Relaxed structures: AlGa2P3

Films of AlGa2P3 with (100) faces were cut to different thicknesses. Each has the bulk's composition, and bare surfaces. Indices refer to the conventional cell of the ordered crystal (Cmc21). On the hexagonal axes of the simpler crystal in which Ga and Al aren't told apart, (100) is of the type {11-20}. The in-plane lattice was held at the bulk's, and all atoms relaxed.

The (100) surface of AlGa2P3 (Cmc21), 5.8 Å film, relaxed in PBE (VASP):
12
Lattice="6.723 0 0 0 6.3912 0 0 0 16.8846" pbc="T T F"
P 5.478 0.833 6.326
P 1.245 4.029 6.326
Ga 5.934 3.045 6.862
Ga 0.789 6.241 6.862
Al 4.554 0.143 8.442
P 2.255 0.908 8.442
Al 2.169 3.339 8.442
P 4.468 4.103 8.442
Ga 5.934 3.045 10.023
Ga 0.789 6.241 10.023
P 5.478 0.833 10.558
P 1.245 4.029 10.558

The (100) surface of AlGa2P3 (Cmc21), 11.6 Å film, relaxed in PBE (VASP):
24
Lattice="6.723 0 0 0 6.3912 0 0 0 22.7088" pbc="T T F"
P 5.511 0.796 6.336
P 1.212 3.992 6.336
Ga 5.943 2.986 6.952
Ga 0.78 6.182 6.952
Al 4.511 0.068 8.361
P 2.26 0.862 8.443
Al 2.212 3.263 8.361
P 4.463 4.057 8.443
Ga 1.129 0.052 10.413
P 5.598 0.848 10.353
Ga 5.594 3.248 10.413
P 1.125 4.044 10.353
Ga 4.49 0.052 12.296
Ga 2.233 3.248 12.296
P 2.236 0.848 12.356
P 4.487 4.044 12.356
Al 1.15 0.068 14.347
P 5.621 0.862 14.265
Al 5.573 3.263 14.347
P 1.102 4.057 14.265
Ga 2.582 2.986 15.757
Ga 4.141 6.182 15.757
P 2.149 0.796 16.373
P 4.574 3.992 16.373

The (100) surface of AlGa2P3 (Cmc21), 17.5 Å film, relaxed in PBE (VASP):
36
Lattice="6.723 0 0 0 6.3912 0 0 0 28.533" pbc="T T F"
P 5.509 0.779 6.335
P 1.214 3.975 6.335
Ga 5.945 2.969 6.947
Ga 0.778 6.165 6.947
Al 4.513 0.052 8.364
P 2.26 0.846 8.437
Al 2.21 3.248 8.364
P 4.463 4.042 8.437
Ga 1.123 0.034 10.399
P 5.593 0.83 10.36
Ga 5.6 3.229 10.399
P 1.13 4.025 10.36
Ga 4.488 0.036 12.314
P 2.244 0.837 12.334
Ga 2.235 3.231 12.314
P 4.479 4.033 12.334
Al 1.115 0.033 14.267
P 5.603 0.841 14.267
Al 5.607 3.228 14.267
P 1.12 4.037 14.267
Ga 4.488 0.036 16.219
P 2.244 0.837 16.199
Ga 2.235 3.231 16.219
P 4.479 4.033 16.199
Ga 1.123 0.034 18.134
Ga 5.6 3.229 18.134
P 5.593 0.83 18.173
P 1.13 4.025 18.173
P 2.26 0.846 20.096
P 4.463 4.042 20.096
Al 4.513 0.052 20.169
Al 2.21 3.248 20.169
Ga 5.945 2.969 21.586
Ga 0.778 6.165 21.586
P 5.509 0.779 22.198
P 1.214 3.975 22.198
